Crystal record: Ga5NAs4 (I-4)

This crystal was built from Ga5PAs4 (I-4; itself made from GaAs by substitution) by replacing P by N.

We optimised the atoms and lattice with plane-wave HSE06 in our DFT code, keeping the symmetry. For comparison we relaxed it with r2SCAN (our DFT code) and r2SCAN+SOC (our DFT code).

Computing times, on virtual CPUs of a shared AMD EPYC server
Method | k-points | One run
HSE06 (our DFT code) | 4×4×4 | 77 s on 2 CPUs
r2SCAN (our DFT code) | 5×5×5 | 55 s on 1 CPU
r2SCAN+SOC (our DFT code) | 5×5×5 | 61 s on 2 CPUs
HISS (our DFT code) | 3×3×3 | 75 s on 1 CPU
One run is the wall time to compute the 10-atom cell from scratch, at fixed geometry with those k-points, plus any analysis of its bands, orbitals and charges, which differs between methods. Semilocal runs correct the energies, forces and stresses of HSE06 (our DFT code) and HISS (our DFT code) for a coarse k-mesh, and a single run's time leaves them out.

The crystal is tetragonal (I-4). Its primitive cell in extended XYZ format, in Å:
10
Lattice="-4.2848 4.2848 2.7188 4.2848 -4.2848 2.7188 4.2848 4.2848 -2.7188" pbc="T T T"
N 0 0 0
Ga 2.8 5.021 1.596
Ga 1.485 -0.736 4.315
Ga 0.736 1.485 1.123
Ga 4.285 0 1.359
Ga 3.548 2.8 -1.596
As 1.804 3.406 0.009
As 5.163 1.804 -0.009
As -0.879 2.481 2.71
As 2.481 0.879 2.728

Property | HSE06 | r2SCAN | r2SCAN+SOC
Band gap (eV) | 1.17 | 0.79 | 0.71
Formation energy (eV/atom) | −0.378 | −0.396 | −0.396
Volume per atom (Å³) | 19.97 | 19.86 | 19.86
Harmonic-mean electron mass (m_e) | n/a | 0.058 | 0.057

In HSE06 the gap is direct. The hybrid HISS in our DFT code disagrees on the band gap, giving 1.78 eV. OptB88-vdW in the program VASP disagrees on the band gap, giving 0.22 eV.

At 0 K, HSE06 finds no imaginary vibration at the zone centre.